Relaxed structures: Ga2AlPAs2

In Ga2AlPAs2, every Al atom was replaced by In or Sb. Each began in the structure of Ga2AlPAs2, and the atoms and the lattice relaxed within its symmetry.

Ga2AlPAs2 (P3m1), relaxed in r2SCAN (VASP):
{"group": "P3m1", "cell": {"a": 3.958, "c": 19.404}, "sites": [["Al", "1b", "1/3", "2/3", 0.6632], ["Al", "1c", "2/3", "1/3", 0.8334], ["As", "1b", "1/3", "2/3", 0.2902], ["As", "1b", "1/3", "2/3", 0.7899], ["As", "1c", "2/3", "1/3", 0.4594], ["As", "1c", "2/3", "1/3", 0.9599], ["Ga", "1a", 0, 0, 0.0037], ["Ga", "1a", 0, 0, 0.5029], ["Ga", "1b", "1/3", "2/3", 0.1637], ["Ga", "1c", "2/3", "1/3", 0.3333], ["P", "1a", 0, 0, 0.1253], ["P", "1a", 0, 0, 0.6251]]}

Ga2AlPAs2 (P3m1), relaxed in PBEsol (VASP):
{"group": "P3m1", "cell": {"a": 3.955, "c": 19.388}, "sites": [["Al", "1b", "1/3", "2/3", 0.6629], ["Al", "1c", "2/3", "1/3", 0.8337], ["As", "1b", "1/3", "2/3", 0.29], ["As", "1b", "1/3", "2/3", 0.7898], ["As", "1c", "2/3", "1/3", 0.4594], ["As", "1c", "2/3", "1/3", 0.9603], ["Ga", "1a", 0, 0, 0.004], ["Ga", "1a", 0, 0, 0.5029], ["Ga", "1b", "1/3", "2/3", 0.1635], ["Ga", "1c", "2/3", "1/3", 0.3332], ["P", "1a", 0, 0, 0.1255], ["P", "1a", 0, 0, 0.6248]]}

Ga2InPAs2 (P3m1), relaxed in r2SCAN (VASP):
{"group": "P3m1", "cell": {"a": 4.059, "c": 19.964}, "sites": [["As", "1b", "1/3", "2/3", 0.2905], ["As", "1b", "1/3", "2/3", 0.7885], ["As", "1c", "2/3", "1/3", 0.4534], ["As", "1c", "2/3", "1/3", 0.9726], ["Ga", "1a", 0, 0, 0.0129], ["Ga", "1a", 0, 0, 0.4935], ["Ga", "1b", "1/3", "2/3", 0.1674], ["Ga", "1c", "2/3", "1/3", 0.3305], ["In", "1b", "1/3", "2/3", 0.6572], ["In", "1c", "2/3", "1/3", 0.8407], ["P", "1a", 0, 0, 0.1315], ["P", "1a", 0, 0, 0.6114]]}

Ga2InPAs2 (P3m1), relaxed in PBEsol (VASP):
{"group": "P3m1", "cell": {"a": 4.05, "c": 19.923}, "sites": [["As", "1b", "1/3", "2/3", 0.2903], ["As", "1b", "1/3", "2/3", 0.7885], ["As", "1c", "2/3", "1/3", 0.4534], ["As", "1c", "2/3", "1/3", 0.9726], ["Ga", "1a", 0, 0, 0.013], ["Ga", "1a", 0, 0, 0.4936], ["Ga", "1b", "1/3", "2/3", 0.167], ["Ga", "1c", "2/3", "1/3", 0.3304], ["In", "1b", "1/3", "2/3", 0.6573], ["In", "1c", "2/3", "1/3", 0.8409], ["P", "1a", 0, 0, 0.1315], ["P", "1a", 0, 0, 0.6115]]}

Ga2SbPAs2 (P3m1), unstable to distortion according to a learned potential, relaxed in PBEsol (VASP):
{"group": "P3m1", "cell": {"a": 3.942, "c": 21.85}, "sites": [["As", "1b", "1/3", "2/3", 0.2871], ["As", "1b", "1/3", "2/3", 0.7909], ["As", "1c", "2/3", "1/3", 0.4382], ["As", "1c", "2/3", "1/3", 0.9939], ["Ga", "1a", 0, 0, 0.0325], ["Ga", "1a", 0, 0, 0.4762], ["Ga", "1b", "1/3", "2/3", 0.1741], ["Ga", "1c", "2/3", "1/3", 0.3253], ["P", "1a", 0, 0, 0.1409], ["P", "1a", 0, 0, 0.5856], ["Sb", "1b", "1/3", "2/3", 0.6459], ["Sb", "1c", "2/3", "1/3", 0.8594]]}

Ga2SbPAs2 (P3m1), held on the lattice of Ga2AlPAs2, relaxed in r2SCAN (VASP):
{"group": "P3m1", "cell": {"a": 3.958, "c": 19.403}, "sites": [["As", "1b", "1/3", "2/3", 0.2909], ["As", "1b", "1/3", "2/3", 0.7858], ["As", "1c", "2/3", "1/3", 0.444], ["As", "1c", "2/3", "1/3", 0.9941], ["Ga", "1a", 0, 0, 0.0264], ["Ga", "1a", 0, 0, 0.4753], ["Ga", "1b", "1/3", "2/3", 0.1703], ["Ga", "1c", "2/3", "1/3", 0.3235], ["P", "1a", 0, 0, 0.1426], ["P", "1a", 0, 0, 0.5912], ["Sb", "1b", "1/3", "2/3", 0.6472], ["Sb", "1c", "2/3", "1/3", 0.8585]]}

Ga2SbPAs2 (P3m1), held on the lattice of Ga2AlPAs2, relaxed in PBEsol (VASP):
{"group": "P3m1", "cell": {"a": 3.955, "c": 19.385}, "sites": [["As", "1b", "1/3", "2/3", 0.2907], ["As", "1b", "1/3", "2/3", 0.7862], ["As", "1c", "2/3", "1/3", 0.4441], ["As", "1c", "2/3", "1/3", 0.9941], ["Ga", "1a", 0, 0, 0.0264], ["Ga", "1a", 0, 0, 0.475], ["Ga", "1b", "1/3", "2/3", 0.1697], ["Ga", "1c", "2/3", "1/3", 0.3232], ["P", "1a", 0, 0, 0.1427], ["P", "1a", 0, 0, 0.5913], ["Sb", "1b", "1/3", "2/3", 0.6478], ["Sb", "1c", "2/3", "1/3", 0.8588]]}
